Monoclinic Pb2Mg2SeSTe2 from first principles

This crystal was modelled from PbSnSTe (P21/m; itself made from PbS by substitution) by replacing 50% of the S by Se in an ordered pattern, then replacing Sn by Mg.

Structure relaxed by HSE06 in our DFT code. Also run on that structure: the hybrid DD-RSH-CAM+SOC (our DFT code). Relaxed separately: r2SCAN (our DFT code).

Computing times, on virtual CPUs of a shared AMD EPYC server
Method | k-points | One run
HSE06 (our DFT code) | 2×4×2 | 89 s on 1 CPU
r2SCAN (our DFT code) | 4×6×4 | 86 s on 1 CPU
DD-RSH-CAM+SOC (our DFT code) | 2×3×2 | 4 min on 2 CPUs
One run is the wall time to compute the 8-atom cell from scratch, at fixed geometry with those k-points, plus any analysis of its bands, orbitals and charges, which differs between methods. One run of DD-RSH-CAM+SOC (our DFT code) leaves out the run for its permittivity. Semilocal runs correct the energies, forces and stresses of HSE06 (our DFT code) for a coarse k-mesh, and a single run's time leaves them out.

The formation energy's elemental references include the S8 molecule. DD-RSH-CAM is a range-separated dielectric-dependent hybrid on PBE, with full exact exchange at short range and a share 1/ε∞ at long range. Its range is here the published mean, and isn't fitted. By the cell's electronic permittivity in r2SCAN, 1/ε∞ is 9.9%. The HSE06 k-mesh is coarse, which can put its gap about 0.05 eV off.

The crystal is monoclinic, Pm (No. 6), with a = 7.283 Å, b = 4.194 Å, c = 7.482 Å, β = 108.6°. Its sites are Se 1a (0.490, 0, 0.214); S 1b (0.516, 1/2, 0.799); Mg 1a (0.692, 0, 0.969), 1b (0.299, 1/2, 0.003); Te 1a (0.008, 0, 0.786), 1b (0.996, 1/2, 0.230); Pb 1a (0.251, 0, 0.501), 1b (0.748, 1/2, 0.498).

At 0 K, HSE06 finds no imaginary vibration at the zone centre.

Band gap (eV): HSE06 gives 1.21, r2SCAN gives 1.01, DD-RSH-CAM+SOC gives 0.98
Formation energy (eV/atom): HSE06 gives −0.834, r2SCAN gives −0.892
Volume per atom (Å³): HSE06 gives 27.08, r2SCAN gives 27.25
Harmonic-mean hole mass (m_e): r2SCAN gives 0.34

In HSE06 the gap is indirect. PBEsol in our DFT code disagrees on the band gap, giving 0.61 eV. N12 in the program VASP disagrees on the formation energy, giving −0.601 eV/atom. BLYP in the program VASP has no result, as its relaxation didn't settle in 14 steps.